Relaxed structures: BaIn2O4

Hydrostatic pressure was applied to BaIn2O4. The atoms and the lattice relaxed at each pressure.

BaIn2O4 (Fd-3m), relaxed in r2SCAN+D3(BJ):
{"group": "Fd-3m", "origin": 2, "cell": {"a": 9.628}, "sites": [["Ba", "8a", 0.125, 0.125, 0.125], ["In", "16d", 0, 0, 0.5], ["O", "32e", 0.0216, 0.0216, 0.7284]]}

BaIn2O4 (Fd-3m), at 1.5 GPa, relaxed in r2SCAN:
{"group": "Fd-3m", "origin": 2, "cell": {"a": 9.616}, "sites": [["Ba", "8a", 0.125, 0.125, 0.125], ["In", "16d", 0, 0, 0.5], ["O", "32e", 0.0216, 0.0216, 0.7284]]}

BaIn2O4 (Fd-3m), at 1.5 GPa, relaxed in PBEsol:
{"group": "Fd-3m", "origin": 2, "cell": {"a": 9.592}, "sites": [["Ba", "8a", 0.125, 0.125, 0.125], ["In", "16d", 0, 0, 0.5], ["O", "32e", 0.021, 0.021, 0.729]]}

BaIn2O4 (Fd-3m), at 3 GPa, relaxed in r2SCAN:
{"group": "Fd-3m", "origin": 2, "cell": {"a": 9.579}, "sites": [["Ba", "8a", 0.125, 0.125, 0.125], ["In", "16d", 0, 0, 0.5], ["O", "32e", 0.0215, 0.0215, 0.7285]]}

BaIn2O4 (Fd-3m), at 3 GPa, relaxed in PBEsol:
{"group": "Fd-3m", "origin": 2, "cell": {"a": 9.555}, "sites": [["Ba", "8a", 0.125, 0.125, 0.125], ["In", "16d", 0, 0, 0.5], ["O", "32e", 0.0209, 0.0209, 0.7291]]}

BaIn2O4 (Fd-3m), at 4.5 GPa, relaxed in r2SCAN:
{"group": "Fd-3m", "origin": 2, "cell": {"a": 9.544}, "sites": [["Ba", "8a", 0.125, 0.125, 0.125], ["In", "16d", 0, 0, 0.5], ["O", "32e", 0.0214, 0.0214, 0.7286]]}

BaIn2O4 (Fd-3m), at 4.5 GPa, relaxed in PBEsol:
{"group": "Fd-3m", "origin": 2, "cell": {"a": 9.519}, "sites": [["Ba", "8a", 0.125, 0.125, 0.125], ["In", "16d", 0, 0, 0.5], ["O", "32e", 0.0208, 0.0208, 0.7292]]}

BaIn2O4 (Fd-3m), at 6 GPa, relaxed in r2SCAN:
{"group": "Fd-3m", "origin": 2, "cell": {"a": 9.511}, "sites": [["Ba", "8a", 0.125, 0.125, 0.125], ["In", "16d", 0, 0, 0.5], ["O", "32e", 0.0213, 0.0213, 0.7287]]}

BaIn2O4 (Fd-3m), at 6 GPa, relaxed in PBEsol:
{"group": "Fd-3m", "origin": 2, "cell": {"a": 9.485}, "sites": [["Ba", "8a", 0.125, 0.125, 0.125], ["In", "16d", 0, 0, 0.5], ["O", "32e", 0.0207, 0.0207, 0.7293]]}

BaIn2O4 (Fd-3m), at 6 GPa, relaxed in r2SCAN+D3(BJ):
{"group": "Fd-3m", "origin": 2, "cell": {"a": 9.488}, "sites": [["Ba", "8a", 0.125, 0.125, 0.125], ["In", "16d", 0, 0, 0.5], ["O", "32e", 0.0213, 0.0213, 0.7287]]}
